Relaxed structures: As2Se3

Hydrostatic pressure was applied to As2Se3. The atoms and the lattice relaxed at each pressure.

As2Se3 (P-3m1), relaxed in HSE06+D3 (VASP):
{"group": "P-3m1", "cell": {"a": 3.736, "c": 9.61}, "sites": [["As", "2d", "1/3", "2/3", 0.1814], ["Se", "1a", 0, 0, 0], ["Se", "2d", "1/3", "2/3", 0.6683]]}

As2Se3 (P-3m1), relaxed in vdW-DF2 (VASP):
{"group": "P-3m1", "cell": {"a": 3.966, "c": 9.928}, "sites": [["As", "2d", "1/3", "2/3", 0.1872], ["Se", "1a", 0, 0, 0], ["Se", "2d", "1/3", "2/3", 0.6622]]}

As2Se3 (P-3m1), relaxed in LDA (Quantum ESPRESSO):
{"group": "P-3m1", "cell": {"a": 3.723, "c": 9.239}, "sites": [["As", "2d", "1/3", "2/3", 0.1865], ["Se", "1a", 0, 0, 0], ["Se", "2d", "1/3", "2/3", 0.655]]}

As2Se3 (P-3m1), relaxed in r2SCAN+rVV10 (VASP):
{"group": "P-3m1", "cell": {"a": 3.764, "c": 9.538}, "sites": [["As", "2d", "1/3", "2/3", 0.1838], ["Se", "1a", 0, 0, 0], ["Se", "2d", "1/3", "2/3", 0.6629]]}

As2Se3 (P-3m1), relaxed in PBEsol+D3 (SIESTA):
{"group": "P-3m1", "cell": {"a": 3.785, "c": 9.301}, "sites": [["As", "2d", "1/3", "2/3", 0.1884], ["Se", "1a", 0, 0, 0], ["Se", "2d", "1/3", "2/3", 0.6519]]}

As2Se3 (P-3m1), at 1 GPa, relaxed in HSE06+D3 (VASP):
{"group": "P-3m1", "cell": {"a": 3.718, "c": 9.407}, "sites": [["As", "2d", "1/3", "2/3", 0.1846], ["Se", "1a", 0, 0, 0], ["Se", "2d", "1/3", "2/3", 0.6616]]}

As2Se3 (P-3m1), at 1 GPa, relaxed in rev-vdW-DF2 (VASP):
{"group": "P-3m1", "cell": {"a": 3.77, "c": 9.352}, "sites": [["As", "2d", "1/3", "2/3", 0.1878], ["Se", "1a", 0, 0, 0], ["Se", "2d", "1/3", "2/3", 0.6533]]}

As2Se3 (P-3m1), at 1 GPa, relaxed in r2SCAN+D3(BJ) (VASP):
{"group": "P-3m1", "cell": {"a": 3.737, "c": 9.368}, "sites": [["As", "2d", "1/3", "2/3", 0.1859], ["Se", "1a", 0, 0, 0], ["Se", "2d", "1/3", "2/3", 0.6581]]}

As2Se3 (P-3m1), at 1 GPa, relaxed in vdW-DF2 (VASP):
{"group": "P-3m1", "cell": {"a": 3.941, "c": 9.747}, "sites": [["As", "2d", "1/3", "2/3", 0.1896], ["Se", "1a", 0, 0, 0], ["Se", "2d", "1/3", "2/3", 0.6569]]}

As2Se3 (P-3m1), at 1 GPa, relaxed in LDA (Quantum ESPRESSO):
{"group": "P-3m1", "cell": {"a": 3.706, "c": 9.127}, "sites": [["As", "2d", "1/3", "2/3", 0.1881], ["Se", "1a", 0, 0, 0], ["Se", "2d", "1/3", "2/3", 0.6511]]}

As2Se3 (P-3m1), at 1 GPa, relaxed in r2SCAN+rVV10 (VASP):
{"group": "P-3m1", "cell": {"a": 3.746, "c": 9.396}, "sites": [["As", "2d", "1/3", "2/3", 0.1859], ["Se", "1a", 0, 0, 0], ["Se", "2d", "1/3", "2/3", 0.6583]]}

As2Se3 (P-3m1), at 1 GPa, relaxed in PBEsol+D3 (SIESTA):
{"group": "P-3m1", "cell": {"a": 3.768, "c": 9.202}, "sites": [["As", "2d", "1/3", "2/3", 0.1897], ["Se", "1a", 0, 0, 0], ["Se", "2d", "1/3", "2/3", 0.6486]]}

As2Se3 (P-3m1), at 2 GPa, relaxed in HSE06+D3 (VASP):
{"group": "P-3m1", "cell": {"a": 3.702, "c": 9.279}, "sites": [["As", "2d", "1/3", "2/3", 0.1865], ["Se", "1a", 0, 0, 0], ["Se", "2d", "1/3", "2/3", 0.6574]]}

As2Se3 (P-3m1), at 2 GPa, relaxed in rev-vdW-DF2 (VASP):
{"group": "P-3m1", "cell": {"a": 3.752, "c": 9.255}, "sites": [["As", "2d", "1/3", "2/3", 0.189], ["Se", "1a", 0, 0, 0], ["Se", "2d", "1/3", "2/3", 0.6502]]}

As2Se3 (P-3m1), at 2 GPa, relaxed in r2SCAN+D3(BJ) (VASP):
{"group": "P-3m1", "cell": {"a": 3.72, "c": 9.267}, "sites": [["As", "2d", "1/3", "2/3", 0.1873], ["Se", "1a", 0, 0, 0], ["Se", "2d", "1/3", "2/3", 0.6549]]}

As2Se3 (P-3m1), at 2 GPa, relaxed in vdW-DF2 (VASP):
{"group": "P-3m1", "cell": {"a": 3.917, "c": 9.623}, "sites": [["As", "2d", "1/3", "2/3", 0.191], ["Se", "1a", 0, 0, 0], ["Se", "2d", "1/3", "2/3", 0.6534]]}

As2Se3 (P-3m1), at 2 GPa, relaxed in LDA (Quantum ESPRESSO):
{"group": "P-3m1", "cell": {"a": 3.691, "c": 9.044}, "sites": [["As", "2d", "1/3", "2/3", 0.1893], ["Se", "1a", 0, 0, 0], ["Se", "2d", "1/3", "2/3", 0.6483]]}

As2Se3 (P-3m1), at 2 GPa, relaxed in r2SCAN+rVV10 (VASP):
{"group": "P-3m1", "cell": {"a": 3.73, "c": 9.294}, "sites": [["As", "2d", "1/3", "2/3", 0.1872], ["Se", "1a", 0, 0, 0], ["Se", "2d", "1/3", "2/3", 0.6551]]}

As2Se3 (P-3m1), at 2 GPa, relaxed in PBEsol+D3 (SIESTA):
{"group": "P-3m1", "cell": {"a": 3.75, "c": 9.132}, "sites": [["As", "2d", "1/3", "2/3", 0.1906], ["Se", "1a", 0, 0, 0], ["Se", "2d", "1/3", "2/3", 0.6462]]}

As2Se3 (P-3m1), at 4 GPa, relaxed in HSE06+D3 (VASP):
{"group": "P-3m1", "cell": {"a": 3.671, "c": 9.108}, "sites": [["As", "2d", "1/3", "2/3", 0.1889], ["Se", "1a", 0, 0, 0], ["Se", "2d", "1/3", "2/3", 0.6517]]}

As2Se3 (P-3m1), at 4 GPa, relaxed in rev-vdW-DF2 (VASP):
{"group": "P-3m1", "cell": {"a": 3.718, "c": 9.116}, "sites": [["As", "2d", "1/3", "2/3", 0.1907], ["Se", "1a", 0, 0, 0], ["Se", "2d", "1/3", "2/3", 0.6458]]}

As2Se3 (P-3m1), at 4 GPa, relaxed in r2SCAN+D3(BJ) (VASP):
{"group": "P-3m1", "cell": {"a": 3.69, "c": 9.12}, "sites": [["As", "2d", "1/3", "2/3", 0.1891], ["Se", "1a", 0, 0, 0], ["Se", "2d", "1/3", "2/3", 0.6504]]}

As2Se3 (P-3m1), at 4 GPa, relaxed in vdW-DF2 (VASP):
{"group": "P-3m1", "cell": {"a": 3.875, "c": 9.445}, "sites": [["As", "2d", "1/3", "2/3", 0.1926], ["Se", "1a", 0, 0, 0], ["Se", "2d", "1/3", "2/3", 0.6485]]}

As2Se3 (P-3m1), at 4 GPa, relaxed in LDA (Quantum ESPRESSO):
{"group": "P-3m1", "cell": {"a": 3.661, "c": 8.922}, "sites": [["As", "2d", "1/3", "2/3", 0.1908], ["Se", "1a", 0, 0, 0], ["Se", "2d", "1/3", "2/3", 0.6441]]}

As2Se3 (P-3m1), at 4 GPa, relaxed in r2SCAN+rVV10 (VASP):
{"group": "P-3m1", "cell": {"a": 3.699, "c": 9.145}, "sites": [["As", "2d", "1/3", "2/3", 0.189], ["Se", "1a", 0, 0, 0], ["Se", "2d", "1/3", "2/3", 0.6505]]}

As2Se3 (P-3m1), at 4 GPa, relaxed in PBEsol+D3 (SIESTA):
{"group": "P-3m1", "cell": {"a": 3.717, "c": 9.029}, "sites": [["As", "2d", "1/3", "2/3", 0.1919], ["Se", "1a", 0, 0, 0], ["Se", "2d", "1/3", "2/3", 0.6427]]}
